Crystal record: V4CdO10 (C2/m)

The starting structure is that of V4HgO10 (C2/m), with Hg replaced by Cd.

Method
VASP relaxed the atoms and the lattice in PBE+U, with PBE PAW potentials (O, V_pv, Cd), a 520 eV cutoff, Gaussian smearing of 0.05 eV, U = 3.25 eV on V d and 6×2×6 k-points along the computed cell's own vectors. r2SCAN was run once at that geometry, with no U, from the same starting spins. The spins are collinear and spin–orbit coupling is left out, so no moment has an orbital part. An atom's moment is the part within a sphere round it, so the atoms' moments needn't add up to the cell's. In a test, such moments on V to Ni lay typically 0.2 to 0.4 μB from measured ordered moments. In a test, a search of spin orders like the one below ended with antiparallel spins for three in four known antiferromagnets, and with parallel ones for seven in eight ferromagnets.

Computing times, on virtual CPUs of a shared Intel Xeon server
Method | k-points | Work | Runs | Total CPU time
PBE+U (VASP) | 6×2×6 | 1 cell of 30 atoms, relaxed | 5 | 8.1 h
r2SCAN (VASP) | 6×2×6 | 1 cell of 30 atoms, fixed geometry | 1 | 3.8 h
A total includes any relaxation, mostly from another method's geometry, and further runs for band edges, spin states, other properties or references, whose cells and meshes can differ.

The PBE+U formation energy is against the pure elements, each relaxed by the same method but with no U on V. It includes the fitted corrections of Wang et al. (2021) that the Materials Project uses: −0.687 eV for each O and −1.700 eV for each V. In a test on known compounds, such values lay typically 0.05 eV per atom from measured enthalpies, and over 0.18 in one case of ten. It doesn't show whether the crystal is stable against other compounds.

Structure
The crystal is monoclinic, C2/m (No. 12), with a = 20.986 Å, b = 3.707 Å, c = 10.073 Å, β = 95.6°. These and the sites are of the conventional cell, and the computed one has 30 atoms.

Element | Site | Position | Spin moment in PBE+U (μB) | Spin moment in r2SCAN (μB)
O | 4i | 0.1752, 0, 0.6218 | −0.04 | −0.06
O | 4i | 0.2216, 0, 0.2973 | 0.00 | 0.01
O | 4i | 0.3105, 0, 0.5703 | −0.01 | −0.01
O | 4i | 0.6618, 0, 0.1209 | −0.04 | −0.05
O | 4i | 0.5343, 0, 0.1207 | −0.01 | −0.02
O | 4i | 0.9137, 0, 0.0389 | −0.02 | −0.02
O | 4i | 0.3880, 0, 0.1766 | −0.02 | −0.03
O | 4i | 0.0904, 0, 0.3895 | 0.00 | −0.01
O | 4i | 0.7932, 0, 0.1344 | −0.10 | −0.11
O | 4i | 0.0429, 0, 0.6659 | −0.06 | −0.07
V | 4i | 0.1698, 0, 0.4446 | 0.10 | 0.23
V | 4i | 0.5934, 0, 0.0180 | 0.11 | 0.19
V | 4i | 0.7389, 0, 0.2481 | 1.00 | 0.90
V | 4i | 0.1141, 0, 0.7799 | 1.02 | 0.96
Cd | 4i | 0.5201, 0, 0.3324 | 0.00 | 0.00

Results
Property | Method and value
Net spin moment of the 30-atom cell | PBE+U gives 4.00 μB, r2SCAN gives 3.99 μB
Formation energy | PBE+U gives −2.235 eV/atom
Volume | PBE+U gives 13.00 Å³ per atom

In PBE+U the state given has parallel spins, and a gap at the computed k-points. Its spins started with sizes of 3 μB on V. The crystal was first relaxed from a start with parallel spins, and two other patterns of signs were then tried at that geometry. The first state is the one given. The nearest other had antiparallel spins that cancel, and lay within 1 meV per atom of V of it, above or below. So small a difference leaves the true order open. The relaxation kept the symmetry of the atoms and their starting spins. Any distortions of under 0.02 Å were then averaged out.